Crystal record: Hf3ZnCo2Ga3 (P-6)

Hf3ZnCo2Ga3 was modelled from HfCoGa (P-62m) by replacing 33.3% of the Co by Zn in an ordered pattern.

The geometry is from PBEsol (VASP, 450 eV cutoff) under symmetry constraints. Single-point runs followed with MS2 (GPAW). Values from the machine-learned potential PET-OMat-S follow a separate relaxation.

Computing times, on virtual CPUs of a shared server
Method | k-points | One run
PBEsol (VASP) | 5×5×10 | not given
MS2 (GPAW) | 5×5×10 | 3.3 min on 4 CPUs
PET-OMat-S | n/a | under 1 s on 1 CPU
One run is the wall time to compute the 9-atom cell from scratch, at fixed geometry with those k-points, plus any analysis of its bands, orbitals and charges, which differs between methods.

The density of states is a broadened average over interpolated bands, and can be 20% or more from the value at the Fermi level itself. The properties listed below are for a state with no moment on Co.

{"space_group": "P-6 (No. 174)", "abc_angstrom": [6.857, 6.857, 3.367], "angles": [90, 90, 120], "sites": [["Zn", "1e", 0.6667, 0.3333, 0], ["Co", "1c", 0.3333, 0.6667, 0], ["Co", "1b", 0, 0, 0.5], ["Ga", "3j", 0.2626, 0.0054, 0], ["Hf", "3k", 0.0239, 0.6182, 0.5]]}

Property | PBEsol | PET-OMat-S | MS2
Formation energy (eV/atom) | −0.561 | −0.494 | n/a
Volume per atom (Å³) | 15.23 | 15.86 | n/a
Bulk modulus (GPa) | n/a | 135 | n/a
Density of states within 0.4 eV of E_F (states/eV per atom) | 0.45 | n/a | 0.40

It has no band gap in PBEsol, and the states at the Fermi level are mainly Co d and Hf d.

At 0 K, PET-OMat-S finds no imaginary vibration in a supercell of 72 atoms.